Relaxed structures: TaW

Films of TaW were cut with (001), (010) or (100) faces. Each has the bulk's composition, and bare surfaces. Indices refer to the conventional cell of the ordered crystal (P-1). On the cubic axes of the simpler crystal in which Ta and W aren't told apart, (001) is of the type {110}, (010) is of the type {211} and (100) is of the type {211}. The in-plane lattice was held at the bulk's, and all atoms relaxed.

TaW (P-1), relaxed in r2SCAN+rVV10:
{"group": "P-1", "cell": {"a": 5.338, "b": 5.583, "c": 9.508, "alpha": 72.95, "beta": 87.16, "gamma": 80.16}, "sites": [["Ta", "2i", 0.1189, 0.3795, 0.3726], ["Ta", "2i", 0.1293, 0.1259, 0.8758], ["Ta", "2i", 0.1336, 0.8766, 0.3716], ["Ta", "2i", 0.3747, 0.8735, 0.631], ["W", "2i", 0.1234, 0.6239, 0.8798], ["W", "2i", 0.3723, 0.1291, 0.1221], ["W", "2i", 0.3789, 0.3767, 0.6253], ["W", "2i", 0.3795, 0.6267, 0.122]]}

The (001) surface of TaW (P-1), 9.1 Å film, relaxed in r2SCAN:
16
Lattice="5.5977 0.0015 0 -0.9162 5.2736 0 0 0 19.7843" pbc="T T F"
Ta 5.129 0.593 6.539
Ta 2.332 0.751 6.5
Ta 0.484 3.295 6.56
W 3.289 3.284 6.607
W 1.386 1.965 8.773
W 4.2 2.004 8.767
W -0.439 4.628 8.785
Ta 2.353 4.607 8.752
Ta 2.327 0.674 11.032
W 5.119 0.653 10.999
W 0.481 3.277 11.017
W 3.295 3.316 11.011
W 1.391 1.997 13.177
Ta 4.196 1.986 13.224
Ta -0.449 4.688 13.245
Ta 2.348 4.53 13.284

The (001) surface of TaW (P-1), 9.1 Å film, relaxed in PBEsol:
16
Lattice="5.5633 0 0 -0.9119 5.2463 0 0 0 19.7843" pbc="T T F"
Ta 2.319 0.73 6.524
Ta 5.099 0.601 6.558
Ta 0.477 3.277 6.575
W 3.265 3.267 6.629
W 1.378 1.955 8.778
W 4.175 1.989 8.774
W -0.439 4.603 8.789
Ta 2.336 4.583 8.761
W 5.09 0.649 10.996
Ta 2.314 0.67 11.024
W 0.475 3.263 11.01
W 3.272 3.297 11.006
W 1.385 1.986 13.155
Ta 4.173 1.975 13.21
Ta -0.449 4.651 13.226
Ta 2.331 4.522 13.26

The (010) surface of TaW (P-1), 10.5 Å film, relaxed in r2SCAN:
32
Lattice="5.3526 0.0014 0 -0.4734 9.5221 0 0 0 22.2232" pbc="T T F"
Ta -0.343 7.111 6.55
W 1.153 4.68 6.664
W 3.681 9.51 6.692
W 2.593 2.308 6.761
Ta 3.628 4.943 7.731
Ta 2.219 7.423 7.74
W 1.205 0.249 7.828
Ta 5.158 2.606 7.791
Ta 0.749 5.344 9.123
Ta 4.686 7.779 9.118
Ta 3.656 0.617 9.152
W 2.231 2.994 9.165
W 0.779 1.022 10.439
W 4.655 3.343 10.453
Ta 3.221 5.75 10.481
W 1.71 8.142 10.462
Ta 4.139 8.56 11.742
W 3.179 1.445 11.77
W 1.702 3.765 11.784
W 0.297 6.167 11.761
W 0.249 1.793 13.058
Ta 4.177 4.171 13.072
Ta 2.674 6.532 13.105
Ta 1.258 8.964 13.1
Ta 2.675 2.182 14.433
W 1.275 4.538 14.395
Ta -0.212 6.886 14.483
Ta 3.732 9.368 14.492
W -0.112 2.478 15.462
W 3.679 4.8 15.531
W 1.327 0.107 15.559
Ta 2.35 7.198 15.674

The (010) surface of TaW (P-1), 10.5 Å film, relaxed in PBEsol:
32
Lattice="5.3249 0 0 -0.4734 9.4686 0 0 0 22.2232" pbc="T T F"
Ta -0.315 7.059 6.585
W 1.156 4.634 6.69
W 3.653 9.441 6.714
W 2.581 2.278 6.779
Ta 3.616 4.911 7.75
W 1.199 0.238 7.843
Ta 5.125 2.581 7.805
Ta 2.211 7.37 7.767
Ta 0.743 5.315 9.137
Ta 4.655 7.73 9.136
Ta 3.635 0.613 9.167
W 2.213 2.973 9.178
W 0.77 1.017 10.446
W 4.628 3.328 10.456
Ta 3.197 5.717 10.479
W 1.7 8.099 10.467
Ta 4.121 8.511 11.744
W 3.164 1.431 11.768
W 1.697 3.743 11.778
W 0.293 6.129 11.757
W 0.254 1.786 13.046
Ta 4.157 4.146 13.056
Ta 2.664 6.497 13.088
Ta 1.25 8.912 13.086
Ta 2.667 2.178 14.418
W 1.268 4.521 14.381
Ta -0.218 6.857 14.456
Ta 3.702 9.317 14.474
W -0.114 2.481 15.445
W 1.311 0.125 15.533
W 3.665 4.787 15.509
Ta 2.308 7.169 15.638

The (100) surface of TaW (P-1), 10.5 Å film, relaxed in r2SCAN:
32
Lattice="9.5339 0.0001 0 -1.6411 5.3517 0 0 0 22.2306" pbc="T T F"
Ta 3.262 0.75 6.613
Ta 2.498 3.396 6.589
W 7.785 2.06 6.735
Ta 6.934 4.719 6.656
Ta 5.895 0.327 7.732
W 5.016 2.979 7.805
W -0.155 4.377 7.824
W 0.66 1.695 7.858
W 3.127 1.498 9.108
W 7.495 2.813 9.117
Ta 2.26 4.162 9.126
W 8.312 0.128 9.153
Ta 4.775 3.939 10.424
Ta -0.428 5.273 10.434
Ta 5.586 1.263 10.479
W 0.361 2.575 10.465
W 8.067 1.021 11.765
Ta 2.841 2.333 11.751
Ta 7.215 3.675 11.797
Ta 2.012 5.009 11.806
W 0.933 0.784 13.114
W 5.3 2.098 13.122
W 0.116 3.468 13.078
Ta 4.526 4.786 13.105
W 3.411 0.618 14.425
W 7.768 1.902 14.372
W 6.942 4.571 14.407
Ta 2.533 3.269 14.498
W 0.642 1.536 15.495
Ta 5.93 0.201 15.642
Ta 5.165 2.846 15.618
Ta -0.148 4.229 15.575

The (100) surface of TaW (P-1), 10.5 Å film, relaxed in PBEsol:
32
Lattice="9.4804 0 0 -1.6319 5.3186 0 0 0 22.2306" pbc="T T F"
Ta 3.258 0.728 6.641
Ta 2.487 3.356 6.623
Ta 6.897 4.675 6.677
W 7.741 2.035 6.755
Ta 5.86 0.327 7.756
W 4.996 2.963 7.824
W -0.152 4.345 7.843
W 0.656 1.678 7.873
W 3.11 1.483 9.124
W 7.455 2.792 9.132
Ta 2.253 4.131 9.14
W 8.267 0.123 9.162
Ta 4.749 3.912 10.43
Ta -0.427 5.236 10.439
Ta 5.555 1.252 10.477
W 0.363 2.557 10.468
W 8.018 1.017 11.763
Ta 2.825 2.322 11.754
Ta 7.175 3.656 11.791
Ta 2 4.981 11.8
W 0.926 0.782 13.098
W 5.271 2.091 13.107
W 0.114 3.451 13.068
Ta 4.496 4.761 13.09
W 3.385 0.611 14.407
W 7.724 1.896 14.357
W 6.901 4.547 14.387
Ta 2.52 3.246 14.474
W 0.639 1.539 15.475
Ta 5.893 0.217 15.607
Ta 5.123 2.846 15.59
Ta -0.149 4.218 15.553

The (100) surface of TaW (P-1), 10.5 Å film, relaxed in r2SCAN+rVV10:
32
Lattice="9.508 -0.0005 0 -1.637 5.3376 0 0 0 22.2306" pbc="T T F"
Ta 3.255 0.746 6.617
Ta 2.49 3.385 6.594
W 7.764 2.053 6.74
Ta 6.916 4.705 6.659
Ta 5.878 0.325 7.741
W 5.004 2.969 7.812
W -0.154 4.362 7.831
W 0.66 1.687 7.865
W 3.118 1.493 9.114
W 7.474 2.805 9.122
Ta 2.255 4.15 9.131
W 8.289 0.128 9.157
Ta 4.761 3.929 10.427
Ta -0.428 5.259 10.436
Ta 5.57 1.259 10.48
W 0.361 2.569 10.467
W 8.044 1.017 11.763
Ta 2.834 2.327 11.751
Ta 7.195 3.665 11.794
Ta 2.006 4.995 11.804
W 0.93 0.781 13.108
W 5.286 2.094 13.117
W 0.115 3.458 13.074
Ta 4.512 4.774 13.1
W 3.4 0.617 14.419
W 7.744 1.899 14.365
W 6.922 4.562 14.4
Ta 2.527 3.262 14.49
W 0.641 1.534 15.49
Ta 5.915 0.201 15.637
Ta 5.149 2.84 15.613
Ta -0.149 4.219 15.572
